Relaxed structures: PdCuP2O7

One point defect at a time was put into PdCuP2O7: O vacancy (site 1 of 4); O vacancy (site 4 of 4); Kr interstitial. The perfect cell has 33 atoms. Its lattice was held, and the atoms relaxed.

A neutral O vacancy (site 1 of 4) in PdCuP2O7 (C2), 33-atom cell, spin-polarized, not the ground state, relaxed in PBEsol:
{"group": "C2", "cell": {"a": 15.309, "b": 8.198, "c": 7.029, "beta": 105.17}, "sites": [["Cu", "2a", 0, 0.9853, 0], ["Cu", "4c", 0.158, 0.4875, 0.673], ["O", "4c", 0.0103, 0.4305, 0.1976], ["O", "4c", 0.0154, 0.7987, 0.1934], ["O", "4c", 0.0725, 0.1406, 0.1685], ["O", "4c", 0.1083, 0.6346, 0.4728], ["O", "4c", 0.115, 0.9461, 0.4787], ["O", "4c", 0.1173, 0.3015, 0.4882], ["O", "4c", 0.175, 0.3851, 0.197], ["O", "4c", 0.1778, 0.9403, 0.8823], ["O", "4c", 0.1966, 0.3071, 0.8604], ["O", "4c", 0.224, 0.6435, 0.8482], ["P", "4c", 0.0572, 0.794, 0.4257], ["P", "4c", 0.0883, 0.3081, 0.2563], ["P", "4c", 0.247, 0.3135, 0.0862], ["Pd", "2a", 0, 0.6074, 0], ["Pd", "4c", 0.1514, 0.1139, 0.6806]]}

A neutral O vacancy (site 4 of 4) in PdCuP2O7 (C2), 33-atom cell, spin-polarized, not the ground state, relaxed in PBEsol:
32
Lattice="5.8191 0 3.943 0 -8.198 0 5.8026 4.099 -4.9919" pbc="T T T"
O 6.829 0.314 -4.105
O 6.536 -2.59 -3.983
O 6.52 2.822 -3.83
P 6.364 1.458 -3.211
O 4.859 1.05 -2.839
O 8.727 -2.785 -2.717
P 7.164 -2.534 -2.539
P 3.511 1.719 -2.272
O 3.786 -5.04 -1.925
O 6.929 -1.201 -1.877
O 7.15 1.532 -1.84
O 6.602 -3.706 -1.736
O 3.405 -2.339 -1.46
O 2.994 0.815 -1.157
Pd 7.643 -5.002 -0.683
Cu 7.659 0.082 -0.667
Cu 4.087 -3.926 -0.441
Pd 3.966 -0.52 -0.023
O 8.486 -3.435 0.255
O 8.346 1.667 0.449
O 4.437 -5.576 0.626
O 4.613 -2.426 0.758
O 8.001 -0.988 0.801
P 8.184 -2.397 1.325
P 4.28 -6.878 1.381
O 6.809 -2.842 2.048
P 5.245 -2.592 2.176
O 5.351 -6.855 2.574
O 4.721 -3.863 2.844
O 4.912 -1.314 2.922
Pd 5.821 -5.198 3.813
Cu 5.831 -0.022 3.907

A neutral Kr interstitial in PdCuP2O7 (C2), 33-atom cell, spin-polarized, not the ground state, relaxed in PBEsol:
34
Lattice="5.8191 0 3.943 0 -8.198 0 5.8026 4.099 -4.9919" pbc="T T T"
O 6.38 -2.447 -3.894
O 6.606 0.617 -3.911
O 5.706 2.999 -3.548
O 8.71 -2.655 -2.988
P 5.851 1.598 -3.021
O 4.391 0.954 -2.887
P 7.191 -2.418 -2.557
P 3.082 1.472 -2.123
O 6.986 -1.066 -1.936
O 3.798 -2.543 -1.759
O 6.757 -3.59 -1.695
O 3.249 -5.366 -1.511
O 6.392 1.627 -1.529
O 2.727 0.32 -1.178
Pd 7.472 -5.063 -0.572
Cu 4.272 -4.031 -0.57
Pd 4.127 -0.962 -0.499
Cu 7.331 0.067 -0.504
O 8.877 -3.779 0.099
O 8.365 -1.266 0.427
O 5.209 -2.472 0.459
O 4.822 0.519 0.628
O 7.812 1.553 0.68
O 4.567 -5.154 0.881
P 8.528 -2.625 1.044
P 4.405 -6.511 1.502
O 7.219 -3.14 1.809
P 5.758 -2.499 1.947
Kr 2.904 -1.576 1.965
O 5.902 -1.095 2.467
O 5.262 -6.54 2.811
O 5.013 -3.479 2.846
Cu 5.821 -8.102 3.928
Pd 5.822 -4.938 3.931
